Relaxed structures: SiPbN2F2

Hydrostatic pressure was applied to SiPbN2F2. The atoms and the lattice relaxed at each pressure.

SiPbN2F2 (Cmmm), unstable to distortion according to a learned potential, relaxed in PBEsol (GPAW) (doubtful):
{"group": "Cmmm", "cell": {"a": 6.257, "b": 7.501, "c": 2.989}, "sites": [["F", "4i", 0, 0.2524, 0], ["N", "4h", 0.1762, 0, 0.5], ["Pb", "2c", 0, 0.5, 0.5], ["Si", "2a", 0, 0, 0]]}

SiPbN2F2 (Cmmm), at 2.5 GPa, relaxed in PBEsol (GPAW):
{"group": "Cmmm", "cell": {"a": 6.227, "b": 7.448, "c": 2.975}, "sites": [["F", "4i", 0, 0.2529, 0], ["N", "4h", 0.1768, 0, 0.5], ["Pb", "2c", 0, 0.5, 0.5], ["Si", "2a", 0, 0, 0]]}

SiPbN2F2 (Cmmm), at 5 GPa, relaxed in PBEsol (GPAW) (doubtful):
{"group": "Cmmm", "cell": {"a": 6.2, "b": 7.401, "c": 2.963}, "sites": [["F", "4i", 0, 0.2533, 0], ["N", "4h", 0.1774, 0, 0.5], ["Pb", "2c", 0, 0.5, 0.5], ["Si", "2a", 0, 0, 0]]}

SiPbN2F2 (Cmmm), at 7.5 GPa, relaxed in PBEsol (GPAW) (doubtful):
{"group": "Cmmm", "cell": {"a": 6.177, "b": 7.357, "c": 2.951}, "sites": [["F", "4i", 0, 0.2536, 0], ["N", "4h", 0.1778, 0, 0.5], ["Pb", "2c", 0, 0.5, 0.5], ["Si", "2a", 0, 0, 0]]}
